Relaxed structures: La2Al2I

Films of La2Al2I with (11-20) faces were cut to different thicknesses. Each has the bulk's composition, and bare surfaces. The in-plane lattice was held at the bulk's, and all atoms relaxed.

La2Al2I (P63/mmc), relaxed in PBEsol:
{"group": "P6_3/mmc", "cell": {"a": 4.362, "c": 17.228}, "sites": [["Al", "4f", "1/3", "2/3", 0.5063], ["I", "2c", "1/3", "2/3", 0.25], ["La", "4e", 0, 0, 0.1215]]}

The (11-20) surface of La2Al2I (P63/mmc), 4.4 Å film, relaxed in PBEsol:
20
Lattice="17.2284 0 0 0 7.5557 0 0 0 15.1812" pbc="T T F"
Al 0.058 1.287 6.451
Al 8.557 1.287 6.451
Al 8.672 6.268 6.451
Al 17.171 6.268 6.451
I 12.921 1.444 6.699
La 1.995 3.79 6.672
La 6.619 3.79 6.672
La 10.609 3.766 6.672
La 15.233 3.766 6.672
I 4.307 6.112 6.699
La 1.995 0.012 8.509
La 6.619 0.012 8.509
I 4.307 2.334 8.482
I 12.921 5.222 8.482
La 10.609 7.544 8.509
La 15.233 7.544 8.509
Al 8.672 2.49 8.73
Al 17.171 2.49 8.73
Al 0.058 5.065 8.73
Al 8.557 5.065 8.73

The (11-20) surface of La2Al2I (P63/mmc), 6.5 Å film, relaxed in PBEsol:
30
Lattice="17.2284 0 0 0 7.5557 0 0 0 17.3624" pbc="T T F"
Al 0.092 1.275 6.367
Al 8.522 1.275 6.367
Al 8.706 6.28 6.367
Al 17.136 6.28 6.367
I 12.921 1.388 6.59
La 10.539 3.731 6.569
La 15.304 3.731 6.569
La 1.924 3.825 6.569
La 6.69 3.825 6.569
I 4.307 6.167 6.59
La 10.699 0.009 8.681
La 15.144 0.009 8.681
Al 8.659 2.474 8.681
Al 17.184 2.474 8.681
I 4.307 2.639 8.681
I 12.921 4.917 8.681
Al 0.045 5.081 8.681
Al 8.57 5.081 8.681
La 2.085 7.547 8.681
La 6.53 7.547 8.681
I 12.921 1.388 10.772
La 10.539 3.731 10.794
La 15.304 3.731 10.794
La 1.924 3.825 10.794
La 6.69 3.825 10.794
I 4.307 6.167 10.772
Al 0.092 1.275 10.995
Al 8.522 1.275 10.995
Al 8.706 6.28 10.995
Al 17.136 6.28 10.995

The (11-20) surface of La2Al2I (P63/mmc), 8.7 Å film, relaxed in PBEsol:
40
Lattice="17.2284 0 0 0 7.5557 0 0 0 19.5436" pbc="T T F"
Al 0.115 1.285 6.363
Al 8.499 1.285 6.363
Al 8.729 6.271 6.363
Al 17.113 6.271 6.363
La 10.54 3.734 6.54
La 15.302 3.734 6.54
La 1.926 3.822 6.54
La 6.688 3.822 6.54
I 12.921 1.398 6.597
I 4.307 6.157 6.597
I 4.307 2.582 8.631
I 12.921 4.974 8.631
La 10.692 0.003 8.665
La 15.151 0.003 8.665
Al 8.678 2.494 8.654
Al 17.164 2.494 8.654
Al 0.064 5.061 8.654
Al 8.55 5.061 8.654
La 2.077 7.553 8.665
La 6.537 7.553 8.665
I 12.921 1.196 10.913
Al 0.064 1.283 10.89
Al 8.55 1.283 10.89
La 2.077 3.775 10.878
La 6.537 3.775 10.878
La 10.692 3.781 10.878
La 15.151 3.781 10.878
Al 8.678 6.272 10.89
Al 17.164 6.272 10.89
I 4.307 6.359 10.913
I 4.307 2.379 12.946
I 12.921 5.176 12.946
La 1.926 0.044 13.003
La 6.688 0.044 13.003
La 10.54 7.512 13.003
La 15.302 7.512 13.003
Al 8.729 2.493 13.18
Al 17.113 2.493 13.18
Al 0.115 5.063 13.18
Al 8.499 5.063 13.18
